Relaxed structures: Hf2ZrTiO8

One point defect at a time was put into Hf2ZrTiO8: O vacancy (4-fold site); Zr-on-Hf antisite; Ti interstitial. The perfect cell has 24 atoms. Its lattice was held, and the atoms relaxed.

A neutral O vacancy (4-fold site) in Hf2ZrTiO8 (P-42m), 24-atom cell, relaxed in PBEsol (VASP):
23
Lattice="0.0001 0 -7.105 -7.105 0 -0.0001 3.5524 5.0368 3.5525" pbc="T T T"
O -3.581 1.484 -5.639
Hf 1.785 2.542 -5.299
O 0.032 1.455 -5.117
O -5.074 1.07 -3.553
O -2.015 1.074 -3.553
O 1.421 3.518 -3.552
O -1.524 3.599 -3.553
O 0.032 1.455 -1.988
O -3.552 3.97 -2.039
Hf -1.786 2.515 -1.761
Hf 1.785 2.542 -1.806
O -3.581 1.484 -1.466
O -0.012 3.96 -1.508
Zr -3.539 0.002 0
Ti -6.989 0.079 0
O -1.51 1.079 0
O 2.058 3.494 0
O -2.075 3.55 0
Zr -3.557 5.013 0
Ti -0.007 5.034 0
O -0.012 3.96 1.508
Hf -1.786 2.515 1.761
O -3.552 3.97 2.039

A neutral Zr-on-Hf antisite in Hf2ZrTiO8 (P-42m), 24-atom cell, relaxed in PBEsol (VASP):
{"group": "F222", "cell": {"a": 10.048, "b": 10.048, "c": 10.074}, "sites": [["Hf", "4b", 0, 0, 0.5], ["Hf", "8h", 0.25, 0.25, 0.5006], ["O", "16k", 0.1043, 0.1458, 0.6027], ["O", "16k", 0.1057, 0.1457, 0.1041], ["O", "16k", 0.143, 0.1059, 0.3574], ["O", "16k", 0.1442, 0.1077, 0.8564], ["Ti", "8i", 0.25, 0.0005, 0.25], ["Zr", "4a", 0, 0, 0], ["Zr", "8j", 0.0005, 0.25, 0.75]]}

A neutral Ti interstitial in Hf2ZrTiO8 (P-42m), 24-atom cell, relaxed in PBEsol (VASP):
{"group": "F222", "cell": {"a": 10.048, "b": 10.048, "c": 10.074}, "sites": [["Hf", "4a", 0, 0, 0], ["Hf", "4b", 0, 0, 0.5], ["Hf", "8h", 0.25, 0.25, 0.0117], ["O", "16k", 0.111, 0.1378, 0.1089], ["O", "16k", 0.1117, 0.1479, 0.6094], ["O", "16k", 0.1366, 0.1059, 0.3645], ["O", "16k", 0.1404, 0.1078, 0.8593], ["Ti", "4d", 0.25, 0.25, 0.75], ["Ti", "8i", 0.25, 0.0068, 0.25], ["Zr", "8j", 0.0106, 0.25, 0.25]]}
